Relaxed structures: SrPbZr2O6

A uniaxial stress strained SrPbZr2O6 along [010]. Positive strain is tensile. Indices refer to the conventional cell of the ordered crystal (Pmm2). On the tetragonal axes of the simpler crystal in which Sr and Pb aren't told apart, [010] is of the type <100>. The atoms and the rest of the lattice relaxed, so that the only stress is the imposed one.

SrPbZr2O6 (Pmm2), unstable to distortion according to a learned potential, relaxed in PBEsol (VASP):
{"group": "Pmm2", "cell": {"a": 4.113, "b": 8.26, "c": 4.215}, "sites": [["O", "1c", 0.5, 0, 0.5234], ["O", "1d", 0.5, 0.5, 0.4874], ["O", "2g", 0, 0.247, 0.5092], ["O", "2h", 0.5, 0.27, 0.9712], ["Pb", "1a", 0, 0, 0.8559], ["Sr", "1b", 0, 0.5, 0.9067], ["Zr", "2h", 0.5, 0.2527, 0.4426]]}

SrPbZr2O6 (Pmm2), +0.5% uniaxial strain along [010], relaxed in PBEsol (VASP):
{"group": "Pmm2", "cell": {"a": 4.11, "b": 8.301, "c": 4.206}, "sites": [["O", "1c", 0.5, 0, 0.5215], ["O", "1d", 0.5, 0.5, 0.4855], ["O", "2g", 0, 0.2469, 0.5098], ["O", "2h", 0.5, 0.2706, 0.9712], ["Pb", "1a", 0, 0, 0.8548], ["Sr", "1b", 0, 0.5, 0.9081], ["Zr", "2h", 0.5, 0.253, 0.4438]]}

SrPbZr2O6 (Pmm2), +1% uniaxial strain along [010], relaxed in PBEsol (VASP):
{"group": "Pmm2", "cell": {"a": 4.107, "b": 8.343, "c": 4.198}, "sites": [["O", "1c", 0.5, 0, 0.5198], ["O", "1d", 0.5, 0.5, 0.4838], ["O", "2g", 0, 0.2467, 0.5104], ["O", "2h", 0.5, 0.2713, 0.9712], ["Pb", "1a", 0, 0, 0.8536], ["Sr", "1b", 0, 0.5, 0.9095], ["Zr", "2h", 0.5, 0.2533, 0.4449]]}

SrPbZr2O6 (Pmm2), +1.5% uniaxial strain along [010], relaxed in PBEsol (VASP):
{"group": "Pmm2", "cell": {"a": 4.104, "b": 8.384, "c": 4.19}, "sites": [["O", "1c", 0.5, 0, 0.5183], ["O", "1d", 0.5, 0.5, 0.4824], ["O", "2g", 0, 0.2465, 0.5109], ["O", "2h", 0.5, 0.272, 0.9712], ["Pb", "1a", 0, 0, 0.8523], ["Sr", "1b", 0, 0.5, 0.9107], ["Zr", "2h", 0.5, 0.2536, 0.4459]]}

SrPbZr2O6 (Pmm2), +1.5% uniaxial strain along [010], other dimensions held, relaxed in PBEsol (VASP):
{"group": "Pmm2", "cell": {"a": 4.113, "b": 8.384, "c": 4.215}, "sites": [["O", "1c", 0.5, 0, 0.5188], ["O", "1d", 0.5, 0.5, 0.4849], ["O", "2g", 0, 0.2468, 0.5115], ["O", "2h", 0.5, 0.2716, 0.9728], ["Pb", "1a", 0, 0, 0.85], ["Sr", "1b", 0, 0.5, 0.9075], ["Zr", "2h", 0.5, 0.2536, 0.4449]]}
